Relaxed structures: Ga5AlAs6

A uniaxial stress strained Ga5AlAs6 along [001]. Positive strain is tensile. Indices refer to the conventional cell of the ordered crystal (Cm). On the cubic axes of the simpler crystal in which Al and Ga aren't told apart, [001] is of the type <211>. The atoms and the rest of the lattice relaxed, so that the only stress is the imposed one.

Ga5AlAs6 (Cm), relaxed in PBEsol (GPAW):
{"group": "Cm", "cell": {"a": 20.885, "b": 4.028, "c": 6.963, "beta": 109.4}, "sites": [["Al", "2a", 0.4999, 0.5, 0.0004], ["As", "2a", 0.1248, 0, 0.1247], ["As", "2a", 0.125, 0.5, 0.6249], ["As", "2a", 0.2916, 0.5, 0.1248], ["As", "2a", 0.2917, 0, 0.625], ["As", "2a", 0.4585, 0.5, 0.6259], ["As", "2a", 0.4586, 0, 0.1244], ["Ga", "2a", 0.1667, 0.5, 0.0002], ["Ga", "2a", 0.1667, 0, 0.5], ["Ga", "2a", 0.3333, 0.5, 0.4998], ["Ga", "2a", 0.3333, 0, 0.0001], ["Ga", "2a", 0.4999, 0, 0.4998]]}

Ga5AlAs6 (Cm), -0.8% uniaxial strain along [001], relaxed in PBEsol (GPAW):
{"group": "Cm", "cell": {"a": 20.87, "b": 4.039, "c": 6.907, "beta": 109.06}, "sites": [["Al", "2a", 0, 0, 0.001], ["As", "2a", 0.1247, 0, 0.1242], ["As", "2a", 0.1249, 0.5, 0.6244], ["As", "2a", 0.2915, 0.5, 0.1243], ["As", "2a", 0.2916, 0, 0.6245], ["As", "2a", 0.4584, 0.5, 0.6255], ["As", "2a", 0.4585, 0, 0.1238], ["Ga", "2a", 0.1668, 0.5, 0.0007], ["Ga", "2a", 0.1668, 0, 0.5005], ["Ga", "2a", 0.3334, 0.5, 0.5003], ["Ga", "2a", 0.3334, 0, 0.0006], ["Ga", "2a", 0.4999, 0, 0.5002]]}

Ga5AlAs6 (Cm), +0.8% uniaxial strain along [001], relaxed in PBEsol (GPAW):
{"group": "Cm", "cell": {"a": 20.873, "b": 4.018, "c": 7.018, "beta": 109.54}, "sites": [["Al", "2a", 0.0002, 0, 0.0004], ["As", "2a", 0.0413, 0.5, 0.2077], ["As", "2a", 0.0414, 0, 0.7092], ["As", "2a", 0.2082, 0.5, 0.0418], ["As", "2a", 0.2083, 0, 0.5418], ["As", "2a", 0.3749, 0, 0.3752], ["As", "2a", 0.3752, 0.5, 0.8754], ["Ga", "2a", 0.0002, 0.5, 0.4998], ["Ga", "2a", 0.1667, 0.5, 0.3332], ["Ga", "2a", 0.1668, 0, 0.8329], ["Ga", "2a", 0.3334, 0.5, 0.1662], ["Ga", "2a", 0.3334, 0, 0.6665]]}

Ga5AlAs6 (Cm), +1.6% uniaxial strain along [001], relaxed in PBEsol (GPAW):
{"group": "Cm", "cell": {"a": 20.844, "b": 4.009, "c": 7.074, "beta": 109.55}, "sites": [["Al", "2a", 0.0004, 0, 0.0001], ["As", "2a", 0.0412, 0.5, 0.2081], ["As", "2a", 0.0413, 0, 0.7093], ["As", "2a", 0.2081, 0.5, 0.0421], ["As", "2a", 0.2082, 0, 0.5421], ["As", "2a", 0.3748, 0, 0.3754], ["As", "2a", 0.3751, 0.5, 0.8757], ["Ga", "2a", 0.0003, 0.5, 0.4995], ["Ga", "2a", 0.1668, 0.5, 0.333], ["Ga", "2a", 0.1669, 0, 0.8326], ["Ga", "2a", 0.3335, 0.5, 0.1659], ["Ga", "2a", 0.3335, 0, 0.6663]]}

Ga5AlAs6 (Cm), +1.6% uniaxial strain along [001], other dimensions held, relaxed in PBEsol (GPAW):
{"group": "Cm", "cell": {"a": 20.921, "b": 4.029, "c": 7.074, "beta": 109.7}, "sites": [["Al", "2a", 0.4997, 0.5, 0.9994], ["As", "2a", 0.1249, 0, 0.1256], ["As", "2a", 0.1252, 0.5, 0.6258], ["As", "2a", 0.2918, 0.5, 0.1256], ["As", "2a", 0.2919, 0, 0.6259], ["As", "2a", 0.4587, 0.5, 0.6266], ["As", "2a", 0.4588, 0, 0.1255], ["Ga", "2a", 0.1665, 0.5, 0.9993], ["Ga", "2a", 0.1665, 0, 0.4991], ["Ga", "2a", 0.3331, 0.5, 0.4989], ["Ga", "2a", 0.3332, 0, 0.9993], ["Ga", "2a", 0.4997, 0, 0.4989]]}
